Relaxed structures: CoNiAu2Sn4

Biaxial strain was applied to CoNiAu2Sn4 in the (001) plane. Positive strain is tensile. Indices refer to the conventional cell of the ordered crystal (C2/m). The atoms and the rest of the lattice relaxed, so that the only stress is the imposed one.

CoNiAu2Sn4 (C2/m), relaxed in PBEsol (VASP):
{"group": "C2/m", "cell": {"a": 12.661, "b": 4.097, "c": 7.101, "beta": 124.08}, "sites": [["Au", "4i", 0.248, 0, 0.2489], ["Co", "2d", 0, 0.5, 0.5], ["Ni", "2a", 0, 0, 0], ["Sn", "4i", 0.1047, 0.5, 0.9336], ["Sn", "4i", 0.1048, 0, 0.4422]]}

CoNiAu2Sn4 (C2/m), relaxed in WC (SIESTA):
{"group": "C2/m", "cell": {"a": 12.715, "b": 4.122, "c": 7.145, "beta": 124.14}, "sites": [["Au", "4i", 0.2481, 0, 0.2489], ["Co", "2d", 0, 0.5, 0.5], ["Ni", "2a", 0, 0, 0], ["Sn", "4i", 0.1039, 0.5, 0.9331], ["Sn", "4i", 0.1042, 0, 0.4413]]}

CoNiAu2Sn4 (C2/m), -1.5% biaxial strain in the (001) plane, relaxed in r2SCAN (VASP):
{"group": "C2/m", "cell": {"a": 12.555, "b": 4.059, "c": 7.215, "beta": 123.36}, "sites": [["Au", "4i", 0.2476, 0, 0.2479], ["Co", "2d", 0, 0.5, 0.5], ["Ni", "2a", 0, 0, 0], ["Sn", "4i", 0.1032, 0.5, 0.9277], ["Sn", "4i", 0.1043, 0, 0.4379]]}

CoNiAu2Sn4 (C2/m), -1.5% biaxial strain in the (001) plane, relaxed in PBEsol (VASP):
{"group": "C2/m", "cell": {"a": 12.471, "b": 4.035, "c": 7.175, "beta": 123.43}, "sites": [["Au", "4i", 0.2477, 0, 0.2482], ["Co", "2d", 0, 0.5, 0.5], ["Ni", "2a", 0, 0, 0], ["Sn", "4i", 0.1044, 0.5, 0.9292], ["Sn", "4i", 0.1053, 0, 0.4391]]}

CoNiAu2Sn4 (C2/m), -1.5% biaxial strain in the (001) plane, relaxed in WC (SIESTA):
{"group": "C2/m", "cell": {"a": 12.524, "b": 4.06, "c": 7.231, "beta": 123.55}, "sites": [["Au", "4i", 0.248, 0, 0.2486], ["Co", "2d", 0, 0.5, 0.5], ["Ni", "2a", 0, 0, 0], ["Sn", "4i", 0.1037, 0.5, 0.9288], ["Sn", "4i", 0.1044, 0, 0.4374]]}

CoNiAu2Sn4 (C2/m), -3% biaxial strain in the (001) plane, relaxed in r2SCAN (VASP):
{"group": "C2/m", "cell": {"a": 12.363, "b": 3.997, "c": 7.31, "beta": 122.76}, "sites": [["Au", "4i", 0.2473, 0, 0.2473], ["Co", "2d", 0, 0.5, 0.5], ["Ni", "2a", 0, 0, 0], ["Sn", "4i", 0.1026, 0.5, 0.923], ["Sn", "4i", 0.1046, 0, 0.4347]]}

CoNiAu2Sn4 (C2/m), -3% biaxial strain in the (001) plane, relaxed in PBEsol (VASP):
{"group": "C2/m", "cell": {"a": 12.28, "b": 3.974, "c": 7.275, "beta": 122.87}, "sites": [["Au", "4i", 0.2474, 0, 0.2474], ["Co", "2d", 0, 0.5, 0.5], ["Ni", "2a", 0, 0, 0], ["Sn", "4i", 0.1037, 0.5, 0.9246], ["Sn", "4i", 0.1058, 0, 0.4361]]}

CoNiAu2Sn4 (C2/m), -3% biaxial strain in the (001) plane, relaxed in WC (SIESTA):
{"group": "C2/m", "cell": {"a": 12.333, "b": 3.999, "c": 7.341, "beta": 123.02}, "sites": [["Au", "4i", 0.2475, 0, 0.2475], ["Co", "2d", 0, 0.5, 0.5], ["Ni", "2a", 0, 0, 0], ["Sn", "4i", 0.1029, 0.5, 0.9236], ["Sn", "4i", 0.1051, 0, 0.4346]]}

CoNiAu2Sn4 (C2/m), -4.5% biaxial strain in the (001) plane, relaxed in r2SCAN (VASP):
{"group": "C2/m", "cell": {"a": 12.171, "b": 3.935, "c": 7.424, "beta": 122.23}, "sites": [["Au", "4i", 0.247, 0, 0.2468], ["Co", "2d", 0, 0.5, 0.5], ["Ni", "2a", 0, 0, 0], ["Sn", "4i", 0.1018, 0.5, 0.9185], ["Sn", "4i", 0.105, 0, 0.4315]]}

CoNiAu2Sn4 (C2/m), -4.5% biaxial strain in the (001) plane, relaxed in PBEsol (VASP):
{"group": "C2/m", "cell": {"a": 12.09, "b": 3.912, "c": 7.392, "beta": 122.38}, "sites": [["Au", "4i", 0.2472, 0, 0.2469], ["Co", "2d", 0, 0.5, 0.5], ["Ni", "2a", 0, 0, 0], ["Sn", "4i", 0.1029, 0.5, 0.9201], ["Sn", "4i", 0.1062, 0, 0.433]]}

CoNiAu2Sn4 (C2/m), -4.5% biaxial strain in the (001) plane, relaxed in WC (SIESTA):
{"group": "C2/m", "cell": {"a": 12.142, "b": 3.937, "c": 7.464, "beta": 122.51}, "sites": [["Au", "4i", 0.2473, 0, 0.2471], ["Co", "2d", 0, 0.5, 0.5], ["Ni", "2a", 0, 0, 0], ["Sn", "4i", 0.1022, 0.5, 0.9194], ["Sn", "4i", 0.1055, 0, 0.4315]]}

CoNiAu2Sn4 (C2/m), -4.5% biaxial strain in the (001) plane, other dimensions held, relaxed in r2SCAN (VASP):
{"group": "C2/m", "cell": {"a": 12.173, "b": 3.935, "c": 7.043, "beta": 122.82}, "sites": [["Au", "4i", 0.2477, 0, 0.2479], ["Co", "2d", 0, 0.5, 0.5], ["Ni", "2a", 0, 0, 0], ["Sn", "4i", 0.1037, 0.5, 0.9279], ["Sn", "4i", 0.1051, 0, 0.4373]]}

CoNiAu2Sn4 (C2/m), -4.5% biaxial strain in the (001) plane, other dimensions held, relaxed in PBEsol (VASP):
{"group": "C2/m", "cell": {"a": 12.091, "b": 3.912, "c": 7.002, "beta": 122.87}, "sites": [["Au", "4i", 0.2478, 0, 0.2481], ["Co", "2d", 0, 0.5, 0.5], ["Ni", "2a", 0, 0, 0], ["Sn", "4i", 0.1045, 0.5, 0.929], ["Sn", "4i", 0.1058, 0, 0.4382]]}

CoNiAu2Sn4 (C2/m), -4.5% biaxial strain in the (001) plane, other dimensions held, relaxed in WC (SIESTA):
{"group": "C2/m", "cell": {"a": 12.142, "b": 3.937, "c": 7.046, "beta": 122.93}, "sites": [["Au", "4i", 0.248, 0, 0.2482], ["Co", "2d", 0, 0.5, 0.5], ["Ni", "2a", 0, 0, 0], ["Sn", "4i", 0.1037, 0.5, 0.9285], ["Sn", "4i", 0.1051, 0, 0.4371]]}
